Relaxed structures: HfZr3C2N2

In HfZr3C2N2, one Zr atom in 12 (site 3 of 3) was replaced by Ti, Nb or Mo. All runs used one cell of 32 atoms, in which the atoms and the lattice relaxed.

HfZr3C2N2 (Pmm2), relaxed in r2SCAN:
{"group": "Pmm2", "cell": {"a": 3.279, "b": 4.62, "c": 6.57}, "sites": [["C", "1a", 0, 0, 0.4955], ["C", "1d", 0.5, 0.5, 0.7502], ["Hf", "1b", 0, 0.5, 0.5033], ["N", "1a", 0, 0, 0.004], ["N", "1d", 0.5, 0.5, 0.2504], ["Zr", "1b", 0, 0.5, 0.9948], ["Zr", "1c", 0.5, 0, 0.2546], ["Zr", "1c", 0.5, 0, 0.7473]]}

HfZr3C2N2 (Pmm2), relaxed in PBEsol:
{"group": "Pmm2", "cell": {"a": 3.254, "b": 4.587, "c": 6.516}, "sites": [["C", "1a", 0, 0, 0.4962], ["C", "1d", 0.5, 0.5, 0.7501], ["Hf", "1b", 0, 0.5, 0.5023], ["N", "1a", 0, 0, 0.0032], ["N", "1d", 0.5, 0.5, 0.2505], ["Zr", "1b", 0, 0.5, 0.9962], ["Zr", "1c", 0.5, 0, 0.2534], ["Zr", "1c", 0.5, 0, 0.7481]]}

HfZr3C2N2 (Pmm2), relaxed in HSE06:
{"group": "Pmm2", "cell": {"a": 3.267, "b": 4.602, "c": 6.546}, "sites": [["C", "1a", 0, 0, 0.4954], ["C", "1d", 0.5, 0.5, 0.7513], ["Hf", "1b", 0, 0.5, 0.5032], ["N", "1a", 0, 0, 0.0042], ["N", "1d", 0.5, 0.5, 0.2491], ["Zr", "1b", 0, 0.5, 0.9949], ["Zr", "1c", 0.5, 0, 0.2545], ["Zr", "1c", 0.5, 0, 0.7474]]}

Ti substituting for Zr (site 3 of 3) in HfZr3C2N2 (Pmm2), 1 in 12, relaxed in r2SCAN:
{"group": "Fmm2", "cell": {"a": 9.19, "b": 13.069, "c": 13.095}, "sites": [["C", "8b", 0.25, 0.25, 0.2497], ["C", "8c", 0, 0.1223, 0.3745], ["C", "8c", 0, 0.1249, 0.8771], ["C", "8d", 0.2444, 0, 0.2504], ["Hf", "16e", 0.2495, 0.1245, 0.3729], ["N", "8b", 0.25, 0.25, 0.4998], ["N", "8c", 0, 0.124, 0.1244], ["N", "8c", 0, 0.1248, 0.623], ["N", "8d", 0.25, 0, 0.9999], ["Ti", "4a", 0, 0, 0.2566], ["Zr", "4a", 0, 0, 0.4976], ["Zr", "4a", 0, 0, 0.7511], ["Zr", "4a", 0, 0, 0.999], ["Zr", "8c", 0, 0.2485, 0.4966], ["Zr", "8c", 0, 0.2492, 0.2505], ["Zr", "16e", 0.2468, 0.1244, 0.128]]}

Ti substituting for Zr (site 3 of 3) in HfZr3C2N2 (Pmm2), 1 in 12, relaxed in PBEsol:
{"group": "Fmm2", "cell": {"a": 9.127, "b": 12.972, "c": 12.986}, "sites": [["C", "8b", 0.25, 0.25, 0.2498], ["C", "8c", 0, 0.1222, 0.3741], ["C", "8c", 0, 0.125, 0.8768], ["C", "8d", 0.2442, 0, 0.2503], ["Hf", "16e", 0.2496, 0.1245, 0.3734], ["N", "8b", 0.25, 0.25, 0.4998], ["N", "8c", 0, 0.1236, 0.125], ["N", "8c", 0, 0.1249, 0.6234], ["N", "8d", 0.25, 0, 0.9998], ["Ti", "4a", 0, 0, 0.2555], ["Zr", "4a", 0, 0, 0.4982], ["Zr", "4a", 0, 0, 0.7507], ["Zr", "4a", 0, 0, 0.9996], ["Zr", "8c", 0, 0.2487, 0.4973], ["Zr", "8c", 0, 0.2492, 0.2502], ["Zr", "16e", 0.2472, 0.1244, 0.1273]]}

Ti substituting for Zr (site 3 of 3) in HfZr3C2N2 (Pmm2), 1 in 12, relaxed in HSE06:
{"group": "Fmm2", "cell": {"a": 9.152, "b": 13.021, "c": 13.046}, "sites": [["C", "8b", 0.25, 0.25, 0.2491], ["C", "8c", 0, 0.1221, 0.3744], ["C", "8c", 0, 0.1249, 0.8772], ["C", "8d", 0.2439, 0, 0.2499], ["Hf", "16e", 0.2496, 0.1245, 0.373], ["N", "8b", 0.25, 0.25, 0.0004], ["N", "8c", 0, 0.1239, 0.1244], ["N", "8c", 0, 0.1248, 0.6229], ["N", "8d", 0.25, 0, 0.0006], ["Ti", "4a", 0, 0, 0.2568], ["Zr", "4a", 0, 0, 0.4978], ["Zr", "4a", 0, 0, 0.751], ["Zr", "4a", 0, 0, 0.9989], ["Zr", "8c", 0, 0.2484, 0.4966], ["Zr", "8c", 0, 0.2493, 0.2504], ["Zr", "16e", 0.2467, 0.1244, 0.128]]}

Nb substituting for Zr (site 3 of 3) in HfZr3C2N2 (Pmm2), 1 in 12, relaxed in r2SCAN:
{"group": "Fmm2", "cell": {"a": 9.201, "b": 13.088, "c": 13.114}, "sites": [["C", "8b", 0.25, 0.25, 0.2496], ["C", "8c", 0, 0.1233, 0.3755], ["C", "8c", 0, 0.1249, 0.8772], ["C", "8d", 0.2475, 0, 0.2505], ["Hf", "16e", 0.2499, 0.1246, 0.373], ["N", "8b", 0.25, 0.25, 0.5], ["N", "8c", 0, 0.1249, 0.6232], ["N", "8c", 0, 0.1252, 0.1233], ["N", "8d", 0.2498, 0, 0.9998], ["Nb", "4a", 0, 0, 0.2575], ["Zr", "4a", 0, 0, 0.4978], ["Zr", "4a", 0, 0, 0.7513], ["Zr", "4a", 0, 0, 0.9984], ["Zr", "8c", 0, 0.2482, 0.4958], ["Zr", "8c", 0, 0.2494, 0.2504], ["Zr", "16e", 0.2469, 0.1246, 0.128]]}

Nb substituting for Zr (site 3 of 3) in HfZr3C2N2 (Pmm2), 1 in 12, relaxed in PBEsol:
{"group": "Fmm2", "cell": {"a": 9.136, "b": 12.992, "c": 13.006}, "sites": [["C", "8b", 0.25, 0.25, 0.2497], ["C", "8c", 0, 0.123, 0.375], ["C", "8c", 0, 0.1249, 0.8769], ["C", "8d", 0.247, 0, 0.2505], ["Hf", "16e", 0.25, 0.1246, 0.8735], ["N", "8b", 0.25, 0.25, 0.4999], ["N", "8c", 0, 0.1248, 0.1239], ["N", "8c", 0, 0.1249, 0.6235], ["N", "8d", 0.2499, 0, 0.9997], ["Nb", "4a", 0, 0, 0.2563], ["Zr", "4a", 0, 0, 0.4985], ["Zr", "4a", 0, 0, 0.7509], ["Zr", "4a", 0, 0, 0.9991], ["Zr", "8c", 0, 0.2484, 0.4966], ["Zr", "8c", 0, 0.2494, 0.2501], ["Zr", "16e", 0.2475, 0.1246, 0.1273]]}

Nb substituting for Zr (site 3 of 3) in HfZr3C2N2 (Pmm2), 1 in 12, relaxed in HSE06:
{"group": "Fmm2", "cell": {"a": 9.165, "b": 13.04, "c": 13.06}, "sites": [["C", "8b", 0.25, 0.25, 0.249], ["C", "8c", 0, 0.1233, 0.3756], ["C", "8c", 0, 0.1249, 0.8773], ["C", "8d", 0.2477, 0, 0.25], ["Hf", "16e", 0.2497, 0.1245, 0.373], ["N", "8b", 0.25, 0.25, 0.0006], ["N", "8c", 0, 0.1249, 0.6232], ["N", "8c", 0, 0.1251, 0.1233], ["N", "8d", 0.2498, 0, 0.0004], ["Nb", "4a", 0, 0, 0.2572], ["Zr", "4a", 0, 0, 0.4977], ["Zr", "4a", 0, 0, 0.7513], ["Zr", "4a", 0, 0, 0.9985], ["Zr", "8c", 0, 0.2481, 0.4959], ["Zr", "8c", 0, 0.2493, 0.2504], ["Zr", "16e", 0.2468, 0.1246, 0.128]]}

Mo substituting for Zr (site 3 of 3) in HfZr3C2N2 (Pmm2), 1 in 12, relaxed in r2SCAN:
{"group": "Fmm2", "cell": {"a": 9.184, "b": 13.079, "c": 13.101}, "sites": [["C", "8b", 0.25, 0.25, 0.2493], ["C", "8c", 0, 0.1233, 0.3756], ["C", "8c", 0, 0.125, 0.8772], ["C", "8d", 0.248, 0, 0.2509], ["Hf", "16e", 0.2495, 0.1241, 0.3728], ["Mo", "4a", 0, 0, 0.2639], ["N", "8b", 0.25, 0.25, 0.0001], ["N", "8c", 0, 0.1246, 0.6236], ["N", "8c", 0, 0.1265, 0.1222], ["N", "8d", 0.2499, 0, 0.9994], ["Zr", "4a", 0, 0, 0.4974], ["Zr", "4a", 0, 0, 0.7514], ["Zr", "4a", 0, 0, 0.9992], ["Zr", "8c", 0, 0.2465, 0.4944], ["Zr", "8c", 0, 0.2492, 0.2496], ["Zr", "16e", 0.2445, 0.1243, 0.1281]]}

Mo substituting for Zr (site 3 of 3) in HfZr3C2N2 (Pmm2), 1 in 12, relaxed in PBEsol:
{"group": "Fmm2", "cell": {"a": 9.118, "b": 12.98, "c": 12.992}, "sites": [["C", "8b", 0.25, 0.25, 0.2494], ["C", "8c", 0, 0.1225, 0.3746], ["C", "8c", 0, 0.125, 0.877], ["C", "8d", 0.2468, 0, 0.2509], ["Hf", "16e", 0.2499, 0.1242, 0.3733], ["Mo", "4a", 0, 0, 0.2625], ["N", "8b", 0.25, 0.25, 0], ["N", "8c", 0, 0.1247, 0.6238], ["N", "8c", 0, 0.126, 0.123], ["N", "8d", 0.2499, 0, 0.9994], ["Zr", "4a", 0, 0, 0.4984], ["Zr", "4a", 0, 0, 0.7511], ["Zr", "4a", 0, 0, 0.9999], ["Zr", "8c", 0, 0.2467, 0.4951], ["Zr", "8c", 0, 0.2492, 0.2492], ["Zr", "16e", 0.2453, 0.1244, 0.1274]]}

Mo substituting for Zr (site 3 of 3) in HfZr3C2N2 (Pmm2), 1 in 12, relaxed in HSE06:
{"group": "Fmm2", "cell": {"a": 9.147, "b": 13.032, "c": 13.045}, "sites": [["C", "8b", 0.25, 0.25, 0.2487], ["C", "8c", 0, 0.1238, 0.3759], ["C", "8c", 0, 0.125, 0.8774], ["C", "8d", 0.2488, 0, 0.2505], ["Hf", "16e", 0.2492, 0.124, 0.3727], ["Mo", "4a", 0, 0, 0.2631], ["N", "8b", 0.25, 0.25, 0.0007], ["N", "8c", 0, 0.1247, 0.6236], ["N", "8c", 0, 0.1264, 0.1223], ["N", "8d", 0.25, 0, 0.9998], ["Zr", "4a", 0, 0, 0.4967], ["Zr", "4a", 0, 0, 0.7512], ["Zr", "4a", 0, 0, 0.9995], ["Zr", "8c", 0, 0.2464, 0.4945], ["Zr", "8c", 0, 0.2488, 0.2497], ["Zr", "16e", 0.2444, 0.1243, 0.1281]]}
